Lu3Si5N9O (Pbcm)

This crystal was built from Y3Si5N9O (Pbcm) by replacing Y by Lu.

Method
We optimised the atoms and lattice with plane-wave HSE06 in our DFT code, keeping the symmetry. For comparison we relaxed it with r2SCAN (our DFT code) and the machine-learned potential SevenNet-0.

Computing times, on virtual CPUs of a shared AMD EPYC server
Method | k-points | One run
HSE06 (our DFT code) | 4×1×2 | 2.2 min on 8 CPUs
HSE06 (VASP) | 3×1×2 | not given
r2SCAN (our DFT code) | 4×1×2 | 1.7 min on 4 CPUs
MGGAC (VASP) | 4×1×2 | not given
r2SCAN (our DFT code, second run) | 4×1×2 | 40 s on 4 CPUs
B3PW91 (VASP) | 2×1×1 | not given
SevenNet-0 | n/a | 1.7 s on 1 CPU
One run is the wall time to compute the 72-atom cell from scratch, at fixed geometry with those k-points, plus any analysis of its bands, orbitals and charges, which differs between methods. Semilocal runs correct the energies, forces and stresses of HSE06 (VASP) for a coarse k-mesh, and a single run's time leaves them out.

Properties
Property | HSE06 | r2SCAN | SevenNet-0
Band gap (eV) | 4.06 | 3.24 | n/a
Formation energy (eV/atom) | −1.629 | −1.747 | −1.618
Volume per atom (Å³) | 11.58 | 11.56 | 11.68
Bulk modulus (GPa) | n/a | n/a | 176
Harmonic-mean electron mass (m_e) | n/a | 0.821 | n/a
Harmonic-mean hole mass (m_e) | n/a | 0.96 | n/a

In HSE06 the gap is indirect; the conduction edge is mainly Lu d and Lu s. PBEsol in our DFT code disagrees on the harmonic-mean electron mass, giving 0.581 m_e.

Stability
At 0 K, PBEsol in our DFT code finds no imaginary vibration at the zone centre, though SevenNet-0 finds it unstable, with imaginary vibration at the zone centre (down to 30i cm⁻¹).

Structure
The crystal is orthorhombic, Pbcm (No. 57), with a = 4.932 Å, b = 16.059 Å, c = 10.530 Å. Its sites are N 8e (0.024, 0.8286, 0.0560), 4d (0.056, 0.9370, 1/4), 4d (0.418, 0.0748, 1/4), 8e (0.453, 0.4287, 0.1184), 4a (0, 0, 0), 8e (0.400, 0.2170, 0.1204); O 4d (0.076, 0.6679, 1/4); Si 4d (0.259, 0.1690, 1/4), 8e (0.107, 0.4233, 0.1031), 4d (0.610, 0.4716, 1/4), 4c (0.188, 1/4, 0); Lu 8e (0.668, 0.1020, 0.0697), 4d (0.709, 0.2952, 1/4).